Relaxed structures: Ag2GaS3

In Ag2GaS3, one S atom in 24 (site 3 of 3) was replaced by P, As or Se. All runs used one cell of 48 atoms, in which the atoms and the lattice relaxed.

Ag2GaS3 (Cc), relaxed in HSE06:
{"group": "Cc", "cell": {"a": 6.863, "b": 12.232, "c": 6.669, "beta": 107.9}, "sites": [["Ag", "4a", 0.0076, 0.2509, 0.5005], ["Ag", "4a", 0.4971, 0.4113, 0.5009], ["Ga", "4a", 0.0167, 0.4223, 0.0113], ["S", "4a", 0.3641, 0.4185, 0.1141], ["S", "4a", 0.3917, 0.2329, 0.6115], ["S", "4a", 0.3951, 0.0725, 0.1468]]}

Ag2GaS3 (Cc), relaxed in HSEsol:
{"group": "Cc", "cell": {"a": 6.771, "b": 12.049, "c": 6.593, "beta": 108.05}, "sites": [["Ag", "4a", 0.0066, 0.251, 0.5007], ["Ag", "4a", 0.4991, 0.4116, 0.5019], ["Ga", "4a", 0.0167, 0.4217, 0.0109], ["S", "4a", 0.3662, 0.4182, 0.1151], ["S", "4a", 0.39, 0.2342, 0.612], ["S", "4a", 0.3937, 0.0735, 0.1445]]}

P substituting for S (site 3 of 3) in Ag2GaS3 (Cc), 1 in 24, relaxed in r2SCAN:
48
Lattice="-5.4272 6.0845 6.3669 -5.4045 -6.0528 6.3565 8.1449 6.0588 6.433" pbc="T T T"
Ag -1.03 -1.118 3.184
S -2.154 0.982 3.913
S 1.388 2.841 4.017
Ag -5.305 -4.962 6.353
Ga -5.316 -0.948 6.419
Ag -2.017 1.095 6.363
Ag -5.358 3.001 6.369
Ga -1.955 5.158 6.423
Ag 1.451 3.04 6.476
Ga 4.891 5.153 6.474
S -3.157 -0.997 7.1
S -2.989 3.25 7.097
S 3.842 3.255 7.126
S 0.213 5.096 7.109
S 7.065 5.084 7.149
S 0.353 0.897 7.338
S 3.747 6.953 7.36
Ag -6.357 -3.015 9.534
Ag -3.065 -1.091 9.566
Ga -6.322 0.943 9.614
Ag -3.025 3.09 9.561
Ag 3.785 3.074 9.586
Ag 0.322 5.019 9.563
Ga -2.993 7.055 9.638
Ag 0.394 9.128 9.62
Ga 0.436 0.969 9.654
Ga 3.834 7.02 9.679
S -4.167 1.008 10.292
S 2.591 1.016 10.312
S -7.418 2.81 10.281
S -0.637 2.855 10.291
S -0.827 7.08 10.321
S 2.771 8.907 10.329
S -7.427 -0.899 10.457
S -0.658 -0.863 10.524
S -4.077 5.201 10.529
S 2.709 5.192 10.539
Ag -7.464 2.986 12.748
Ag -4.041 1.119 12.752
Ag -0.614 3.028 12.753
Ga -3.987 5.129 12.841
Ag -0.68 7.151 12.776
S -5.078 3.248 13.502
S 1.766 3.217 13.501
S -1.82 5.074 13.497
P -8.498 0.976 13.639
S 1.716 6.94 13.731
Ag -1.676 5.022 15.961

P substituting for S (site 3 of 3) in Ag2GaS3 (Cc), 1 in 24, relaxed in PBEsol:
48
Lattice="-5.429 5.9892 6.3579 -5.4171 -5.9518 6.3324 8.0608 5.9759 6.3382" pbc="T T T"
Ag -1.021 -1.072 3.167
S -2.144 0.98 3.906
S 1.35 2.841 3.982
Ag -5.361 -4.893 6.329
Ag -2.034 1.063 6.326
Ga -5.327 -0.941 6.402
Ag -5.356 2.954 6.355
Ag 1.388 2.983 6.409
Ga -1.991 5.078 6.4
Ga 4.811 5.053 6.403
S -3.164 -0.981 7.081
S -3.025 3.162 7.077
S 3.741 3.165 7.063
S 0.185 5.001 7.073
S 6.988 4.993 7.071
S 0.296 0.903 7.255
Ag -6.378 -2.951 9.508
Ag -3.099 -1.036 9.512
Ag 3.702 3.039 9.491
Ag -3.058 3.056 9.508
Ag 0.279 4.969 9.495
Ga -6.347 0.952 9.58
Ga 0.373 0.976 9.575
Ga 3.755 6.939 9.586
Ga -3.023 6.97 9.564
Ag 0.339 9.001 9.556
S 2.534 1.016 10.227
S -0.707 2.858 10.228
S -4.188 1.018 10.255
S -7.453 2.819 10.251
S -0.858 6.988 10.262
S 2.682 8.82 10.255
S -7.461 -0.894 10.403
S -0.737 -0.862 10.422
S 2.623 5.1 10.423
S -4.115 5.111 10.45
Ag -4.096 1.084 12.685
Ag -7.47 2.969 12.682
Ag -0.682 2.974 12.659
Ag -0.732 7.034 12.687
Ga -4.027 5.038 12.765
S -5.129 3.166 13.444
S 1.654 3.156 13.413
S -1.855 4.991 13.415
P -8.552 1.002 13.549
S -1.751 0.918 13.596
S 1.616 6.874 13.596
Ag -1.745 4.973 15.845

P substituting for S (site 3 of 3) in Ag2GaS3 (Cc), 1 in 24, relaxed in r2SCAN+D4:
48
Lattice="-5.3863 6.064 6.3315 -5.3595 -6.0339 6.3261 8.0978 6.0335 6.414" pbc="T T T"
Ag -1.018 -1.122 3.167
S -2.127 0.975 3.889
S 1.38 2.827 4.008
Ag -5.258 -4.939 6.317
Ag -1.991 1.097 6.329
Ag -5.322 2.987 6.338
Ga -5.274 -0.943 6.386
Ga -1.938 5.141 6.393
Ga 4.869 5.133 6.45
Ag 1.446 3.026 6.459
S -3.121 -0.988 7.064
S -2.965 3.237 7.065
S 3.827 3.24 7.101
S 0.224 5.081 7.075
S 7.036 5.067 7.124
S 0.357 0.893 7.306
S 3.729 6.927 7.33
Ag -6.304 -3.003 9.489
Ag -3.029 -1.101 9.52
Ag -3.002 3.078 9.519
Ag 0.335 4.993 9.518
Ga -6.269 0.936 9.568
Ga 0.443 0.962 9.613
Ag 3.766 3.067 9.552
Ga -2.965 7.026 9.593
Ga 3.82 6.993 9.64
Ag 0.394 9.095 9.583
S -4.12 0.996 10.241
S -7.362 2.798 10.229
S -0.626 2.842 10.247
S 2.592 1.007 10.269
S -0.806 7.048 10.275
S 2.761 8.874 10.289
S -7.369 -0.9 10.405
S -0.643 -0.867 10.478
S -4.044 5.177 10.478
S 2.7 5.17 10.495
Ag -3.991 1.119 12.692
Ag -7.407 2.976 12.687
Ag -0.601 3.01 12.7
Ag -0.66 7.124 12.721
Ga -3.951 5.106 12.781
S -5.036 3.231 13.442
S 1.766 3.202 13.448
S -1.791 5.052 13.436
P -8.426 0.971 13.575
S 1.716 6.914 13.674
Ag -1.644 4.997 15.891

P substituting for S (site 3 of 3) in Ag2GaS3 (Cc), 1 in 24, relaxed in HSE06:
48
Lattice="-5.4691 6.1249 6.3698 -5.4284 -6.0705 6.353 8.1824 6.0791 6.4333" pbc="T T T"
Ag -1.059 -1.13 3.204
Ag -0.964 3.037 3.176
S -2.178 0.984 3.928
S 1.4 2.852 4.006
Ag -5.323 -4.967 6.342
Ga -5.356 -0.932 6.421
Ag -2.033 1.104 6.377
Ag -5.395 3.031 6.36
Ga -1.96 5.171 6.409
Ag 1.485 3.073 6.473
Ga 4.943 5.196 6.468
S -3.194 -0.99 7.114
S -3.01 3.28 7.097
S 3.902 3.284 7.106
S 0.203 5.127 7.109
S 7.13 5.122 7.161
S 0.363 0.91 7.326
S 3.78 6.981 7.361
Ag -3.09 -1.075 9.581
Ga -6.369 0.951 9.615
Ga 0.436 0.982 9.644
Ag -3.048 3.095 9.566
Ag 3.795 3.1 9.569
Ag 0.306 5.059 9.569
Ag 0.391 9.169 9.625
Ga -3.03 7.092 9.672
Ga 3.849 7.05 9.68
S -4.211 1.015 10.305
S 2.596 1.032 10.298
S -7.479 2.812 10.287
S -0.635 2.874 10.273
S -0.858 7.118 10.331
S 2.788 8.945 10.314
S -7.474 -0.894 10.45
S -0.645 -0.851 10.52
S -4.109 5.23 10.529
S 2.719 5.226 10.54
Ag -7.535 3.043 12.746
Ag -0.618 3.061 12.738
Ag -4.065 1.133 12.764
Ga -4.043 5.165 12.844
Ag -0.736 7.176 12.791
S 1.783 3.237 13.49
S -5.128 3.27 13.493
S -1.865 5.098 13.5
P -8.552 0.985 13.639
S 1.712 6.976 13.733
Ag -1.723 5.069 15.966

P substituting for S (site 3 of 3) in Ag2GaS3 (Cc), 1 in 24, relaxed in HSEsol:
48
Lattice="-5.4054 6.039 6.3046 -5.3684 -5.9787 6.279 8.0665 5.9974 6.3464" pbc="T T T"
Ag -1.037 -1.112 3.168
Ag -0.957 2.999 3.151
S -2.142 0.97 3.884
S 1.368 2.829 3.966
Ag -5.282 -4.888 6.268
Ga -5.297 -0.919 6.346
Ag -2.007 1.09 6.303
Ag -5.335 2.989 6.297
Ga -1.95 5.1 6.341
Ag 1.446 3.03 6.4
Ga 4.866 5.115 6.384
S -3.152 -0.971 7.036
S -2.988 3.22 7.025
S 3.824 3.224 7.02
S 0.199 5.053 7.031
S 7.034 5.047 7.071
S 0.344 0.911 7.222
Ag -3.05 -1.051 9.47
Ga -6.299 0.947 9.506
Ga 0.413 0.979 9.521
Ag -3.028 3.061 9.461
Ag 3.725 3.065 9.451
Ag 0.297 4.998 9.457
Ag 0.37 9.047 9.523
Ga -3.002 7.004 9.552
Ga 3.784 6.962 9.557
S -4.159 1.008 10.191
S 2.556 1.024 10.172
S -7.407 2.791 10.172
S -0.652 2.853 10.152
S -0.848 7.024 10.216
S 2.731 8.84 10.197
S -7.397 -0.887 10.323
S -0.661 -0.845 10.378
S 2.661 5.147 10.397
S -4.075 5.151 10.396
Ag -4.021 1.121 12.619
Ag -7.447 3.019 12.596
Ag -0.633 3.017 12.584
Ag -0.725 7.076 12.645
Ga -4.004 5.088 12.692
S -5.086 3.214 13.349
S 1.724 3.192 13.337
S -1.843 5.025 13.341
S -1.656 0.915 13.536
P -8.466 0.997 13.471
S 1.665 6.898 13.555
Ag -1.706 5.011 15.775

As substituting for S (site 3 of 3) in Ag2GaS3 (Cc), 1 in 24, relaxed in r2SCAN:
48
Lattice="-5.4324 6.0994 6.406 -5.4326 -6.0519 6.3612 8.1632 6.0994 6.4566" pbc="T T T"
Ag -1.043 -1.128 3.221
Ag -0.947 3.024 3.204
S -2.162 0.981 3.931
S 1.389 2.877 4.07
Ga -5.324 -0.925 6.434
Ag -2.009 1.115 6.386
Ag -5.357 3.014 6.374
Ga -1.934 5.144 6.411
Ag 1.448 3.056 6.534
Ga 4.897 5.171 6.51
S -3.175 -0.969 7.145
S -2.994 3.27 7.121
S 0.216 5.124 7.14
S 3.844 3.276 7.154
S 7.07 5.093 7.199
S 0.354 0.902 7.363
S 3.763 6.981 7.393
Ag -3.082 -1.061 9.613
Ga -6.33 0.949 9.633
Ag -3.027 3.125 9.591
Ag 3.763 3.11 9.615
Ag 0.318 5.047 9.6
Ga 0.43 0.987 9.681
Ga -3.01 7.101 9.746
Ga 3.848 7.06 9.714
Ag 0.394 9.162 9.686
S -4.183 1.046 10.323
S 2.59 1.032 10.327
S -7.453 2.803 10.301
S -0.639 2.875 10.315
S -0.831 7.11 10.368
S 2.785 8.949 10.362
S -7.442 -0.897 10.46
S -0.668 -0.841 10.562
S -4.085 5.228 10.589
S 2.714 5.236 10.58
Ag -7.414 3.134 12.728
Ag -4.054 1.141 12.784
Ag 2.644 1.155 12.808
Ag -0.62 3.05 12.781
Ag -0.672 7.196 12.827
Ga -3.977 5.155 12.902
S -1.804 5.107 13.535
As -8.568 1.054 13.644
S -5.063 3.275 13.565
S 1.751 3.301 13.561
S 1.728 7.001 13.773
Ag -1.682 5.058 16.001

As substituting for S (site 3 of 3) in Ag2GaS3 (Cc), 1 in 24, relaxed in PBEsol:
48
Lattice="-5.4315 6.0027 6.3928 -5.4384 -5.9516 6.3381 8.0759 6.0106 6.3628" pbc="T T T"
Ag -1.031 -1.085 3.202
Ag -0.953 2.988 3.205
S -2.149 0.978 3.921
S 1.352 2.875 4.036
Ag -2.025 1.08 6.345
Ga -5.33 -0.919 6.415
Ag -5.355 2.966 6.363
Ga -1.973 5.061 6.392
Ga 4.819 5.071 6.436
Ag 1.389 2.998 6.467
S -3.178 -0.952 7.125
S -3.028 3.175 7.1
S 3.748 3.183 7.088
S 0.188 5.024 7.106
S 6.994 5.002 7.121
S 0.3 0.905 7.278
Ag -3.058 3.083 9.536
Ag 3.684 3.075 9.517
Ag 0.276 4.995 9.532
Ag -3.11 -1.01 9.558
Ga -6.35 0.953 9.6
Ga 0.367 0.991 9.599
Ga 3.768 6.973 9.621
Ag 0.342 9.03 9.618
Ga -3.037 7.011 9.669
S 2.534 1.031 10.235
S -4.2 1.05 10.289
S -7.481 2.81 10.267
S -0.708 2.875 10.252
S -0.858 7.014 10.31
S 2.696 8.856 10.29
S -7.473 -0.896 10.408
S -0.742 -0.843 10.459
S -4.119 5.131 10.506
S 2.627 5.138 10.463
Ag -4.106 1.101 12.719
Ag 2.514 1.135 12.673
Ag -0.674 2.986 12.687
Ag -7.415 3.117 12.661
Ag -0.724 7.07 12.739
Ga -4.012 5.058 12.822
S -1.835 5.013 13.449
S -5.112 3.187 13.506
S 1.646 3.232 13.478
S -1.759 0.942 13.634
As -8.614 1.08 13.552
S 1.627 6.925 13.641
Ag -1.747 5.004 15.882

As substituting for S (site 3 of 3) in Ag2GaS3 (Cc), 1 in 24, relaxed in r2SCAN+D4:
48
Lattice="-5.3912 6.0812 6.3775 -5.3949 -6.029 6.3251 8.1209 6.0852 6.4407" pbc="T T T"
Ag -1.033 -1.133 3.209
Ag -0.939 3.016 3.198
S -2.138 0.974 3.911
S 1.383 2.869 4.062
Ag -5.32 3.004 6.342
Ga -5.285 -0.917 6.402
Ag -1.989 1.122 6.357
Ga -1.919 5.136 6.388
Ag 1.442 3.049 6.519
Ga 4.878 5.158 6.492
S -3.143 -0.958 7.112
S -2.97 3.264 7.093
S 3.828 3.268 7.132
S 0.227 5.117 7.11
S 7.044 5.083 7.18
S 0.357 0.904 7.33
S 3.749 6.963 7.368
Ag -3.046 -1.059 9.571
Ga -6.281 0.946 9.585
Ga 0.436 0.988 9.639
Ag -3.006 3.124 9.553
Ag 3.739 3.113 9.583
Ag 0.334 5.031 9.558
Ga 3.837 7.044 9.679
Ga -2.981 7.083 9.702
Ag 0.395 9.138 9.655
S -7.403 2.793 10.249
S -4.141 1.043 10.273
S 2.589 1.033 10.284
S -0.629 2.871 10.27
S -0.809 7.085 10.325
S 2.778 8.927 10.325
S -7.388 -0.893 10.408
S -0.655 -0.834 10.516
S -4.052 5.215 10.542
S 2.706 5.226 10.541
Ag -4.009 1.151 12.724
Ag -0.605 3.042 12.727
Ag -7.354 3.137 12.662
Ag 2.632 1.167 12.755
Ga -3.938 5.144 12.846
Ag -0.65 7.182 12.775
S -5.02 3.269 13.507
S 1.749 3.303 13.513
S -1.771 5.098 13.476
As -8.505 1.065 13.575
S 1.73 6.989 13.718
Ag -1.649 5.048 15.933

As substituting for S (site 3 of 3) in Ag2GaS3 (Cc), 1 in 24, relaxed in HSE06:
48
Lattice="-5.4712 6.1317 6.4234 -5.4781 -6.0684 6.3579 8.2157 6.1394 6.4618" pbc="T T T"
Ag -0.96 3.024 3.212
Ag -1.081 -1.147 3.251
S -2.187 0.983 3.947
S 1.399 2.904 4.073
Ag -2.011 -2.939 6.313
Ga -5.36 -0.915 6.44
Ag -2.021 1.124 6.405
Ag -5.401 3.039 6.373
Ga -1.941 5.146 6.393
Ag 1.477 3.1 6.546
Ga 4.948 5.22 6.514
S -3.02 3.301 7.126
S 3.899 3.313 7.143
S 0.199 5.169 7.146
S -3.212 -0.971 7.173
S 7.131 5.138 7.224
S 0.368 0.926 7.363
S 3.803 7.021 7.402
Ag -3.113 -1.033 9.64
Ga -6.38 0.951 9.642
Ag -3.051 3.139 9.605
Ag 3.774 3.146 9.606
Ag 0.311 5.089 9.614
Ga 0.428 1.009 9.684
Ga 3.877 7.105 9.724
Ag 0.4 9.205 9.695
Ga -3.05 7.152 9.803
S -4.235 1.062 10.349
S 2.593 1.063 10.327
S -7.525 2.79 10.33
S -0.64 2.901 10.31
S -0.86 7.154 10.375
S 2.81 8.999 10.358
S -7.507 -0.893 10.454
S -0.662 -0.82 10.566
S -4.117 5.267 10.603
S 2.735 5.286 10.592
Ag -4.095 1.162 12.809
Ag 2.627 1.182 12.817
Ag -0.621 3.091 12.782
Ag -0.708 7.234 12.843
Ga -4.017 5.203 12.92
S -1.833 5.145 13.547
As -8.647 1.075 13.65
S -5.108 3.315 13.561
S 1.781 3.335 13.563
S 1.737 7.046 13.788
Ag -1.742 5.114 16.016

As substituting for S (site 3 of 3) in Ag2GaS3 (Cc), 1 in 24, relaxed in HSEsol:
48
Lattice="-5.4036 6.0464 6.3564 -5.4149 -5.9779 6.2821 8.0965 6.0591 6.3746" pbc="T T T"
Ag -1.057 -1.13 3.219
Ag -0.949 2.988 3.192
S -2.151 0.971 3.903
S 1.372 2.882 4.033
Ag -1.984 -2.879 6.224
Ag -1.997 1.109 6.33
Ag -5.338 2.998 6.308
Ga -1.937 5.083 6.332
Ga -5.299 -0.902 6.365
Ga 4.871 5.14 6.43
Ag 1.437 3.055 6.474
S -3.168 -0.949 7.092
S -2.997 3.238 7.052
S 3.822 3.253 7.053
S 0.194 5.094 7.068
S 7.035 5.065 7.138
S 0.348 0.923 7.256
S 3.736 6.936 7.298
Ag -3.07 -1.008 9.528
Ga -6.307 0.947 9.531
Ag -3.032 3.105 9.497
Ag 3.698 3.115 9.484
Ag 0.304 5.027 9.499
Ga 0.405 1.006 9.558
Ga 3.809 7.02 9.602
Ag 0.378 9.08 9.589
Ga -3.019 7.064 9.673
S -4.18 1.056 10.235
S 2.553 1.056 10.197
S -7.451 2.77 10.208
S -0.657 2.88 10.185
S 2.752 8.898 10.24
S -7.426 -0.885 10.328
S -0.848 7.057 10.258
S -0.675 -0.815 10.423
S 2.675 5.209 10.448
S -4.078 5.188 10.466
Ag 2.559 1.179 12.649
Ag -0.624 3.043 12.625
Ag -4.046 1.149 12.666
Ag -0.697 7.134 12.693
Ga -3.973 5.126 12.764
S -5.061 3.258 13.413
S 1.724 3.293 13.414
S -1.806 5.07 13.382
As -8.558 1.091 13.477
S 1.69 6.97 13.608
Ag -1.715 5.058 15.819

Se substituting for S (site 3 of 3) in Ag2GaS3 (Cc), 1 in 24, relaxed in r2SCAN:
48
Lattice="-5.4586 6.0956 6.3788 -5.4627 -6.0719 6.353 8.1943 6.1002 6.4186" pbc="T T T"
Ag -1.019 -1.084 3.174
S -2.171 0.994 3.898
S 1.406 2.862 3.974
Ga -5.367 -0.926 6.424
Ag -2.036 1.101 6.353
Ag -5.396 3.035 6.357
Ag 1.416 3.013 6.44
Ga -1.915 5.101 6.418
Ga 4.864 5.138 6.479
S -3.207 -0.964 7.098
S -3.018 3.246 7.095
S 3.799 3.254 7.138
S 0.233 5.091 7.119
S 7.033 5.085 7.133
S 0.339 0.878 7.33
S 3.758 6.978 7.345
Ag -6.425 -3.021 9.538
Ag -3.092 -1.068 9.554
Ga -6.375 0.966 9.618
Ga 0.421 0.963 9.645
Ag -3.031 3.099 9.565
Ag 3.795 3.082 9.605
Ag 0.327 5.018 9.58
Ag 0.389 9.163 9.621
Ga -2.975 7.07 9.73
Ga 3.858 7.056 9.663
S -4.217 1.025 10.287
S 2.586 1.014 10.296
S -7.463 2.852 10.253
S -0.645 2.853 10.288
S -0.8 7.095 10.341
S 2.787 8.943 10.312
S -7.489 -0.881 10.461
S -0.693 -0.87 10.515
S -4.093 5.218 10.542
S 2.733 5.226 10.529
Ag -4.104 1.105 12.743
Ag -7.403 3.148 12.697
Ag 2.584 1.131 12.751
Ag -0.657 3.04 12.752
Ag -0.672 7.199 12.798
Ga -3.983 5.144 12.856
S -5.054 3.26 13.503
S 1.726 3.306 13.498
S -1.817 5.113 13.503
Se -8.567 0.964 13.647
S 1.725 7.009 13.719
Ag -1.704 5.037 15.963

Se substituting for S (site 3 of 3) in Ag2GaS3 (Cc), 1 in 24, relaxed in PBEsol:
48
Lattice="-5.4594 5.9916 6.3615 -5.4633 -5.9714 6.3389 8.1025 5.9961 6.3216" pbc="T T T"
Ag -1.021 -1.045 3.158
S -2.159 0.992 3.891
S 1.358 2.857 3.945
Ag -2.054 1.06 6.316
Ag -5.398 2.972 6.347
Ga -5.371 -0.932 6.408
Ag 1.371 2.951 6.38
Ga -1.942 4.992 6.382
Ga 4.792 5.032 6.4
S 6.964 4.984 7.05
S -3.207 -0.962 7.077
S -3.058 3.145 7.076
S 3.717 3.153 7.073
S 0.211 4.989 7.076
S 0.279 0.882 7.246
Ag -6.435 -2.96 9.51
Ag -3.117 -1.029 9.503
Ag 3.715 3.04 9.508
Ag -3.064 3.051 9.513
Ag 0.28 4.954 9.505
Ag 0.335 9.018 9.547
Ga -6.393 0.966 9.586
Ga 0.359 0.964 9.566
Ga 3.773 6.954 9.567
Ga -3.013 6.965 9.672
S -4.23 1.019 10.248
S 2.53 1.009 10.205
S -7.492 2.846 10.234
S -0.716 2.847 10.228
S 2.692 8.835 10.235
S -0.833 6.989 10.275
S -7.517 -0.889 10.406
S -0.763 -0.878 10.417
S 2.64 5.115 10.411
S -4.14 5.105 10.46
Ag 2.501 1.087 12.626
Ag -7.423 3.087 12.648
Ag -4.141 1.062 12.675
Ag -0.721 2.972 12.661
Ag -0.732 7.052 12.702
Ga -4.033 5.036 12.779
S -5.114 3.159 13.447
S 1.62 3.203 13.403
S -1.862 5.007 13.418
S -1.788 0.908 13.584
Se -8.603 0.962 13.572
S 1.619 6.907 13.586
Ag -1.774 4.968 15.847

Se substituting for S (site 3 of 3) in Ag2GaS3 (Cc), 1 in 24, relaxed in r2SCAN+D4:
48
Lattice="-5.4189 6.076 6.3477 -5.4245 -6.0498 6.3183 8.152 6.0822 6.4005" pbc="T T T"
Ag -1.006 -1.086 3.16
S -2.148 0.988 3.876
S 1.399 2.854 3.961
Ag -2.014 1.106 6.321
Ag -5.362 3.024 6.325
Ga -5.328 -0.921 6.391
Ag 1.406 3.001 6.419
Ga -1.898 5.087 6.391
Ga 4.841 5.122 6.458
S -3.175 -0.955 7.062
S -2.995 3.237 7.064
S 3.779 3.245 7.115
S 0.245 5.08 7.088
S 7.003 5.071 7.11
S 0.341 0.877 7.297
S 3.741 6.958 7.316
Ag -6.381 -3.004 9.495
Ag -3.059 -1.067 9.508
Ag -3.009 3.095 9.524
Ag 0.339 4.998 9.54
Ga -6.326 0.964 9.569
Ga 0.428 0.961 9.604
Ag 3.775 3.078 9.573
Ga 3.845 7.034 9.625
Ag 0.392 9.137 9.588
Ga -2.947 7.048 9.686
S -4.175 1.021 10.236
S -7.412 2.843 10.202
S -0.634 2.845 10.243
S 2.586 1.009 10.253
S -0.779 7.07 10.295
S 2.779 8.916 10.272
S -7.435 -0.877 10.406
S -0.682 -0.867 10.468
S -4.06 5.201 10.492
S 2.725 5.21 10.485
Ag -7.347 3.141 12.635
Ag -4.061 1.11 12.682
Ag 2.579 1.138 12.699
Ag -0.645 3.03 12.698
Ag -0.651 7.184 12.743
Ga -3.945 5.129 12.798
S -5.011 3.251 13.445
S 1.725 3.302 13.446
S -1.785 5.102 13.441
Se -8.506 0.968 13.577
S 1.727 6.993 13.661
Ag -1.672 5.019 15.893

Se substituting for S (site 3 of 3) in Ag2GaS3 (Cc), 1 in 24, relaxed in HSE06:
48
Lattice="-5.5027 6.1392 6.3744 -5.5055 -6.1019 6.3368 8.2458 6.1425 6.403" pbc="T T T"
Ag -1.052 -1.079 3.179
S -2.201 1.002 3.902
S 1.424 2.88 3.948
Ag -5.434 3.071 6.345
Ga -5.409 -0.921 6.41
Ag -2.062 1.105 6.359
Ag 1.434 3.053 6.417
Ga -1.936 5.139 6.409
Ga 4.89 5.187 6.464
S -3.241 -0.965 7.082
S -3.034 3.275 7.075
S 3.836 3.287 7.11
S 0.22 5.127 7.111
S 7.067 5.126 7.122
S 0.349 0.894 7.309
S 3.786 7.029 7.326
Ag -6.477 -3.039 9.514
Ag -3.133 -1.054 9.539
Ga -6.429 0.974 9.601
Ga 0.413 0.975 9.624
Ag -3.055 3.112 9.55
Ag 3.819 3.097 9.581
Ag 0.308 5.069 9.574
Ga 3.874 7.105 9.643
Ag 0.388 9.213 9.605
Ga -3.009 7.117 9.722
S -7.511 2.873 10.225
S -4.267 1.033 10.28
S 2.582 1.03 10.286
S -0.645 2.879 10.252
S -0.829 7.144 10.335
S 2.809 9.005 10.279
S -7.545 -0.873 10.437
S -0.697 -0.861 10.486
S -4.127 5.262 10.522
S 2.752 5.272 10.501
Ag -4.166 1.116 12.738
Ag 2.593 1.138 12.742
Ag -0.67 3.088 12.721
Ag -7.469 3.178 12.677
Ga -4.028 5.197 12.834
Ag -0.7 7.245 12.791
S -5.092 3.3 13.466
S 1.743 3.338 13.45
S -1.853 5.161 13.483
Se -8.627 0.979 13.621
S 1.736 7.059 13.689
Ag -1.747 5.097 15.944

Se substituting for S (site 3 of 3) in Ag2GaS3 (Cc), 1 in 24, relaxed in HSEsol:
48
Lattice="-5.4419 6.0491 6.3086 -5.4467 -6.0074 6.265 8.1278 6.0546 6.3116" pbc="T T T"
Ag -1.032 -1.058 3.146
S -2.168 0.992 3.858
S 1.389 2.857 3.903
Ga -5.354 -0.913 6.339
Ag -2.036 1.091 6.282
Ag -5.381 3.025 6.283
Ag 1.397 3.005 6.341
Ga -1.925 5.057 6.337
Ga 4.812 5.102 6.377
S -3.201 -0.947 7.002
S -3.02 3.212 7.004
S 3.761 3.223 7.024
S 0.215 5.048 7.029
S 6.973 5.048 7.028
S 0.324 0.892 7.203
Ag -6.414 -2.982 9.416
Ag -3.095 -1.029 9.427
Ag -3.038 3.07 9.445
Ga -6.364 0.971 9.492
Ga 0.389 0.972 9.5
Ag 3.745 3.061 9.465
Ag 0.298 5.002 9.461
Ga 3.805 7.012 9.517
Ag 0.364 9.085 9.499
Ga -2.989 7.022 9.605
S -7.444 2.85 10.118
S -0.665 2.857 10.132
S -4.219 1.025 10.165
S 2.541 1.021 10.154
S -0.824 7.045 10.211
S 2.746 8.894 10.157
S -7.473 -0.867 10.31
S -0.715 -0.855 10.344
S -4.098 5.176 10.387
S 2.69 5.187 10.355
Ag -7.395 3.141 12.536
Ag -4.121 1.101 12.592
Ag 2.542 1.126 12.579
Ag -0.687 3.041 12.569
Ag -0.701 7.141 12.637
Ga -3.997 5.114 12.682
S -5.06 3.238 13.32
S 1.682 3.28 13.293
S -1.838 5.085 13.321
S -1.729 0.931 13.483
Se -8.545 0.982 13.453
S 1.683 6.973 13.506
Ag -1.738 5.032 15.75
